Relaxed structures: CuGa5O8

In CuGa5O8, a fraction x of the Ga atoms was replaced by Al. Every composition used one cell of 14 atoms with 5 of these sites, and the atoms and the lattice relaxed.

CuGa5O8 (F-43m), spin-polarized, relaxed in PBEsol+D3(BJ) (VASP):
{"group": "F-43m", "cell": {"a": 8.305}, "sites": [["Cu", "4a", 0, 0, 0], ["Ga", "4c", 0.25, 0.25, 0.25], ["Ga", "16e", 0.1282, 0.1282, 0.6282], ["O", "16e", 0.1166, 0.1166, 0.3834], ["O", "16e", 0.137, 0.137, 0.863]]}

CuAl2Ga3O8 (R3m), relaxed in PBEsol (our DFT code):
{"group": "R3m", "cell": {"a": 5.841, "c": 14.084}, "sites": [["Al", "3a", 0, 0, 0.3725], ["Al", "3a", 0, 0, 0.7517], ["Cu", "3a", 0, 0, 0.9924], ["Ga", "9b", 0.0092, 0.5046, 0.8765], ["O", "3a", 0, 0, 0.1358], ["O", "3a", 0, 0, 0.6201], ["O", "9b", 0.0197, 0.5099, 0.1245], ["O", "9b", 0.1867, 0.3734, 0.9582]]}

CuAl2Ga3O8 (R3m), relaxed in HSE06 (our DFT code):
{"group": "R3m", "cell": {"a": 5.832, "c": 14.086}, "sites": [["Al", "3a", 0, 0, 0.3716], ["Al", "3a", 0, 0, 0.7508], ["Cu", "3a", 0, 0, 0.9941], ["Ga", "9b", 0.0098, 0.5049, 0.8765], ["O", "3a", 0, 0, 0.1376], ["O", "3a", 0, 0, 0.6198], ["O", "9b", 0.0187, 0.5093, 0.1246], ["O", "9b", 0.1881, 0.3761, 0.9575]]}

CuAl3Ga2O8 (Imm2), relaxed in PBEsol (our DFT code):
{"group": "Imm2", "cell": {"a": 5.7, "b": 5.834, "c": 8.151}, "sites": [["Al", "2b", 0, 0.5, 0.253], ["Al", "4c", 0.2438, 0.5, 0.8725], ["Cu", "2a", 0, 0, 0.9849], ["Ga", "4d", 0, 0.2575, 0.6295], ["O", "4c", 0.2317, 0.5, 0.6433], ["O", "4c", 0.2412, 0, 0.615], ["O", "4d", 0, 0.2307, 0.3786], ["O", "4d", 0, 0.2867, 0.8672]]}

CuAl3Ga2O8 (Imm2), relaxed in PBEsol+D3(BJ) (VASP):
{"group": "Imm2", "cell": {"a": 5.664, "b": 5.822, "c": 8.098}, "sites": [["Al", "2b", 0, 0.5, 0.254], ["Al", "4c", 0.2447, 0.5, 0.8728], ["Cu", "2a", 0, 0, 0.9813], ["Ga", "4d", 0, 0.2575, 0.6297], ["O", "4c", 0.2328, 0.5, 0.6428], ["O", "4c", 0.2413, 0, 0.6154], ["O", "4d", 0, 0.2303, 0.3784], ["O", "4d", 0, 0.2877, 0.8682]]}

CuAl3Ga2O8 (Imm2), relaxed in HSE06 (our DFT code):
{"group": "Imm2", "cell": {"a": 5.7, "b": 5.818, "c": 8.147}, "sites": [["Al", "2b", 0, 0.5, 0.2511], ["Al", "4c", 0.2424, 0.5, 0.8718], ["Cu", "2a", 0, 0, 0.9888], ["Ga", "4d", 0, 0.2577, 0.6294], ["O", "4c", 0.2287, 0.5, 0.6447], ["O", "4c", 0.241, 0, 0.6151], ["O", "4d", 0, 0.2322, 0.3785], ["O", "4d", 0, 0.2874, 0.8656]]}

CuAl4GaO8 (R3m), relaxed in PBEsol (our DFT code):
{"group": "R3m", "cell": {"a": 5.687, "c": 14.182}, "sites": [["Al", "3a", 0, 0, 0.2511], ["Al", "9b", 0.1714, 0.3427, 0.4575], ["Cu", "3a", 0, 0, 0.9939], ["Ga", "3a", 0, 0, 0.6293], ["O", "3a", 0, 0, 0.3836], ["O", "3a", 0, 0, 0.8587], ["O", "9b", 0.0324, 0.5162, 0.3838], ["O", "9b", 0.1753, 0.3505, 0.2032]]}

CuAl5O8 (F-43m), relaxed in PBEsol (our DFT code):
{"group": "F-43m", "cell": {"a": 8.029}, "sites": [["Al", "4c", 0.25, 0.25, 0.25], ["Al", "16e", 0.1288, 0.1288, 0.6288], ["Cu", "4a", 0, 0, 0], ["O", "16e", 0.1165, 0.1165, 0.3835], ["O", "16e", 0.1402, 0.1402, 0.8598]]}

CuAl5O8 (F-43m), relaxed in PBEsol+D3(BJ) (VASP):
{"group": "F-43m", "cell": {"a": 7.987}, "sites": [["Al", "4c", 0.25, 0.25, 0.25], ["Al", "16e", 0.1286, 0.1286, 0.6286], ["Cu", "4a", 0, 0, 0], ["O", "16e", 0.1165, 0.1165, 0.3835], ["O", "16e", 0.14, 0.14, 0.86]]}

CuAl5O8 (F-43m), relaxed in HSE06 (our DFT code):
{"group": "F-43m", "cell": {"a": 8.017}, "sites": [["Al", "4c", 0.25, 0.25, 0.25], ["Al", "16e", 0.1291, 0.1291, 0.6291], ["Cu", "4a", 0, 0, 0], ["O", "16e", 0.1167, 0.1167, 0.3833], ["O", "16e", 0.1409, 0.1409, 0.8591]]}
